Magnetic moments of MgY4Co (F-43m)

The starting structure is Materials Project mp-1207998.

VASP relaxed the atoms and the lattice in PBE, with PBE PAW potentials (Mg, Co, Y_sv), a 520 eV cutoff, Gaussian smearing of 0.1 eV and 4×4×4 k-points along the computed cell's own vectors. The spins are collinear and spin–orbit coupling is left out, so no moment has an orbital part. An atom's moment is the part within a sphere round it, so the atoms' moments needn't add up to the cell's.

Computing times, on virtual CPUs of a shared server
Method | k-points | Work | Runs | Total CPU time
PBE (VASP) | 4×4×4 | 1 cell of 24 atoms, relaxed | 4 | 7.1 h
A total includes any relaxation, mostly from another method's geometry, and further runs for band edges, spin states, other properties or references, whose cells and meshes can differ.

The PBE formation energy is against the pure elements, each relaxed by the same method, and has no fitted corrections. In a test on known compounds, such values lay typically 0.05 eV per atom from measured enthalpies, and over 0.18 in one case of ten. It doesn't show whether the crystal is stable against other compounds.

The crystal is cubic (F-43m). Its 24-atom cell in POSCAR format:
MgY4Co
1.0
0 6.8004 6.8004
6.8004 0 6.8004
6.8004 6.8004 0
Mg Co Y
4 4 16
Direct
0.3291 0.3291 0.3291
0.0126 0.3291 0.3291
0.3291 0.3291 0.0126
0.3291 0.0126 0.3291
0.8906 0.8906 0.8906
0.3282 0.8906 0.8906
0.8906 0.8906 0.3282
0.8906 0.3282 0.8906
0.0941 0.0941 0.0941
0.7176 0.0941 0.0941
0.0941 0.0941 0.7176
0.0941 0.7176 0.0941
0.9368 0.5632 0.9368
0.5632 0.9368 0.5632
0.9368 0.9368 0.5632
0.5632 0.5632 0.9368
0.5632 0.9368 0.9368
0.9368 0.5632 0.5632
0.3125 0.6875 0.3125
0.6875 0.3125 0.6875
0.3125 0.3125 0.6875
0.6875 0.6875 0.3125
0.6875 0.3125 0.3125
0.3125 0.6875 0.6875

Spin moments in μB, in the same order of atoms:
PBE: 0.00 0.00 0.00 0.00 0.00 0.00 0.00 0.00 0.00 0.00 0.00 0.00 0.00 0.00 0.00 0.00 0.00 0.00 0.00 0.00 0.00 0.00 0.00 0.00

Property | Method and value
Net spin moment of the 24-atom cell | PBE gives 0.00 μB
Formation energy | PBE gives −0.150 eV/atom
Volume | PBE gives 26.21 Å³ per atom

In PBE the state given has no atom with a moment of 0.1 μB or more, and no gap or one of under 0.1 eV. Its spins started with sizes of 2.5 μB on Co. The crystal was first relaxed from a start with parallel spins, and two other patterns of signs were then tried at that geometry. Both ended with much the same moments as the first. An order that wasn't tried may lie lower. The relaxation kept the symmetry of the atoms and their starting spins. Any distortions of under 0.02 Å were then averaged out.